Computed properties of Sn4Ge6S2TeSe7 (Pm)

This crystal was built from Sn2Ge3SSe4 (R3m; itself made from GeSe by substitution) by replacing 12.5% of the Se by Te in an ordered pattern.

Method
Structure relaxed by PBEsol in the program GPAW. Also run on that structure: the hybrid HSE06 (VASP). Relaxed separately: the machine-learned potential MACE-MPA-0.

Computing times, on virtual CPUs of a shared AMD EPYC server
Method | k-points | One run
PBEsol (GPAW) | 5×3×1 | 5.2 min on 2 CPUs
r2SCAN (VASP) | 5×3×1 | not given
MVS (VASP) | 5×3×1 | not given
HSE06 (VASP) | 3×2×1 | not given
MACE-MPA-0 | n/a | under 1 s on 1 CPU
One run is the wall time to compute the 20-atom cell from scratch, at fixed geometry with those k-points, plus any analysis of its bands, orbitals and charges, which differs between methods.

Spin-orbit coupling is left out of the properties listed below, though the crystal holds Te. The formation energy's elemental references include the S8 molecule.

Structure
The crystal is monoclinic (Pm). Its primitive cell in POSCAR format:
Sn4Ge6S2TeSe7
1.0
2.0094 0 3.4804
6.0233 -0.0162 -3.4776
1.9717 16.8476 -1.1384
S Ge Te Se Sn
2 6 1 7 4
Direct
0.5 0.19 0.9066
0 0.6963 0.9051
0 0.3866 0.8057
0.5 0.9177 0.806
0.5 0.7151 0.3856
0 0.2084 0.3838
0 0.6051 0.196
0.5 0.1133 0.1967
0.5 0.5927 0.7148
0 0.0909 0.7209
0 0.4953 0.4962
0.5 0.9963 0.4869
0.5 0.393 0.3021
0 0.8946 0.3033
0.5 0.7899 0.1139
0 0.2934 0.114
0 0.0014 0.9938
0.5 0.5101 0.9917
0.5 0.2989 0.5914
0 0.8109 0.5856

Properties
Property | Method and value
Band gap (eV) | HSE06 gives 0.17
Formation energy (eV/atom) | PBEsol gives −0.306, MACE-MPA-0 gives −0.288
Volume per atom (Å³) | PBEsol gives 23.55, MACE-MPA-0 gives 27.60

Stability
Its PBEsol energy of mixing from Sn2Ge3SSe4 and Sn2Ge3STe4 in the R3m structure is +4 meV/atom.